Relaxed structures: In2Ga3As4Sb

One point defect at a time was put into In2Ga3As4Sb: Ga-on-In antisite; As-on-In antisite; As interstitial. The perfect cell has 30 atoms. Its lattice was held, and the atoms relaxed.

A neutral Ga-on-In antisite in In2Ga3As4Sb (I-4m2), 30-atom cell, relaxed in r2SCAN:
30
Lattice="4.1894 4.1894 0 4.1894 -8.3789 0 -2.0947 -2.0947 -14.8988" pbc="T T T"
As 4.182 -6.278 -13.539
As 0.007 -2.1 -13.539
As 4.189 -2.095 -13.541
Ga 2.088 -6.283 -12.162
Ga 2.101 -2.096 -12.162
Ga 2.095 2.095 -12.167
As 2.113 -8.377 -10.799
As 2.095 -4.189 -10.793
As 2.077 -0.002 -10.799
In 4.206 -4.225 -9.213
In 0 0 -9.162
In 4.173 0.035 -9.213
Sb 4.189 -2.095 -7.465
Sb 4.294 -6.28 -7.342
Sb -0.105 -2.099 -7.342
In 2.1 -6.309 -5.668
In 2.089 -2.07 -5.668
Ga 2.095 2.095 -5.635
As 6.28 -4.286 -4.157
As 2.099 0.096 -4.157
As 2.095 -4.189 -4.094
Ga 4.197 -4.213 -2.758
Ga 0 0 -2.782
Ga 4.182 0.024 -2.758
As 4.18 -6.297 -1.382
As 4.189 -2.095 -1.407
As 4.199 2.108 -1.382
Ga 2.104 -2.098 -0.017
Ga 6.275 -2.092 -0.017
Ga 2.095 2.095 -0.012

A neutral Ga-on-In antisite in In2Ga3As4Sb (I-4m2), 30-atom cell, relaxed in PBEsol:
30
Lattice="4.1819 4.1819 0 4.1819 -8.3637 0 -2.0909 -2.0909 -14.8334" pbc="T T T"
As 4.174 -6.267 -13.477
As 0.008 -2.097 -13.477
As 4.182 -2.091 -13.479
Ga 2.084 -6.271 -12.106
Ga 2.098 -2.092 -12.106
Ga 2.091 2.091 -12.112
As 2.11 -8.362 -10.748
As 2.091 -4.182 -10.741
As 2.072 -0.002 -10.748
In 4.199 -4.218 -9.173
In 4.165 0.036 -9.173
In 0 0 -9.121
Sb 4.182 -2.091 -7.433
Sb 4.287 -6.268 -7.311
Sb -0.105 -2.095 -7.311
In 2.096 -6.297 -5.645
In 2.086 -2.067 -5.645
Ga 2.091 2.091 -5.61
As 6.269 -4.276 -4.141
As 2.091 -4.182 -4.08
As 2.095 0.094 -4.141
Ga 0 0 -2.771
Ga 4.191 -4.205 -2.748
Ga 4.173 0.023 -2.748
As 4.173 -6.286 -1.377
As 4.182 -2.091 -1.402
As 4.191 2.104 -1.377
Ga 2.101 -2.094 -0.017
Ga 6.263 -2.088 -0.017
Ga 2.091 2.091 -0.012

A neutral As-on-In antisite in In2Ga3As4Sb (I-4m2), 30-atom cell, relaxed in r2SCAN:
30
Lattice="4.1894 4.1894 0 4.1894 -8.3789 0 -2.0947 -2.0947 -14.8988" pbc="T T T"
As 4.192 -6.284 -13.542
As -0.003 -2.095 -13.542
As 4.189 -2.095 -13.546
Ga 2.095 -6.277 -12.191
Ga 2.095 -2.102 -12.191
Ga 2.095 2.095 -12.185
As 2.088 -8.369 -10.846
As 2.095 -4.189 -10.829
As 2.101 -0.009 -10.846
In 0 0 -9.28
In 4.196 -4.174 -9.249
In 4.183 -0.015 -9.249
Sb 4.316 -6.292 -7.459
Sb -0.126 -2.087 -7.459
Sb 4.189 -2.095 -7.428
In 2.167 -6.306 -5.679
In 2.022 -2.073 -5.679
As 2.095 2.095 -5.577
As 2.095 -4.189 -4.097
As 6.288 -4.175 -4.031
As 2.091 -0.014 -4.031
Ga 4.17 -4.177 -2.72
Ga 0 0 -2.688
Ga 4.209 -0.012 -2.72
As 4.191 -6.274 -1.358
As 4.189 -2.095 -1.352
As 4.188 2.084 -1.358
Ga 2.091 -2.093 -0.001
Ga 6.288 -2.097 -0.001
Ga 2.095 2.095 0.001

A neutral As-on-In antisite in In2Ga3As4Sb (I-4m2), 30-atom cell, relaxed in PBEsol:
30
Lattice="4.1819 4.1819 0 4.1819 -8.3637 0 -2.0909 -2.0909 -14.8334" pbc="T T T"
As 4.184 -6.272 -13.481
As -0.003 -2.091 -13.481
As 4.182 -2.091 -13.485
Ga 2.091 -6.265 -12.134
Ga 2.091 -2.099 -12.134
Ga 2.091 2.091 -12.128
As 2.084 -8.353 -10.794
As 2.091 -4.182 -10.773
As 2.098 -0.01 -10.794
In 4.189 -4.164 -9.204
In 0 0 -9.237
In 4.175 -0.017 -9.204
Sb 4.317 -6.281 -7.425
Sb -0.136 -2.083 -7.425
Sb 4.182 -2.091 -7.391
In 2.168 -6.3 -5.66
In 2.014 -2.064 -5.66
As 2.091 2.091 -5.549
As 2.091 -4.182 -4.092
As 6.276 -4.174 -4.018
As 2.088 -0.008 -4.018
Ga 4.157 -4.17 -2.713
Ga 0 0 -2.678
Ga 4.206 -0.012 -2.713
As 4.182 -6.262 -1.354
As 4.182 -2.091 -1.35
As 4.181 2.08 -1.354
Ga 2.088 -2.088 -0.001
Ga 6.276 -2.093 -0.001
Ga 2.091 2.091 0

A neutral As interstitial in In2Ga3As4Sb (I-4m2), 30-atom cell, relaxed in r2SCAN:
{"group": "F222", "cell": {"a": 5.925, "b": 17.774, "c": 29.798}, "sites": [["As", "4b", 0, 0, 0.5], ["As", "8g", 0, 0, 0.2059], ["As", "8g", 0, 0, 0.3807], ["As", "16k", 0.0012, 0.1672, 0.7058], ["As", "16k", 0.0064, 0.1677, 0.1166], ["Ga", "4c", 0.25, 0.25, 0.25], ["Ga", "8h", 0.25, 0.25, 0.6606], ["Ga", "8i", 0.25, 0.0833, 0.75], ["Ga", "16k", 0.2484, 0.0834, 0.3376], ["In", "8h", 0.25, 0.25, 0.0621], ["In", "16k", 0.2478, 0.0835, 0.9344], ["Sb", "4a", 0, 0, 0], ["Sb", "8f", 0, 0.166, 0.5]]}

A neutral As interstitial in In2Ga3As4Sb (I-4m2), 30-atom cell, relaxed in PBEsol:
{"group": "F222", "cell": {"a": 5.914, "b": 17.742, "c": 29.667}, "sites": [["As", "4a", 0, 0, 0], ["As", "8g", 0, 0, 0.1188], ["As", "8g", 0, 0, 0.2942], ["As", "16k", 0.0015, 0.1672, 0.2057], ["As", "16k", 0.0079, 0.168, 0.6167], ["Ga", "4d", 0.25, 0.25, 0.75], ["Ga", "8h", 0.25, 0.25, 0.1606], ["Ga", "8i", 0.25, 0.0832, 0.25], ["Ga", "16k", 0.2477, 0.0832, 0.8376], ["In", "8h", 0.25, 0.25, 0.5618], ["In", "16k", 0.2458, 0.0838, 0.4342], ["Sb", "4b", 0, 0, 0.5], ["Sb", "8f", 0, 0.1652, 0]]}
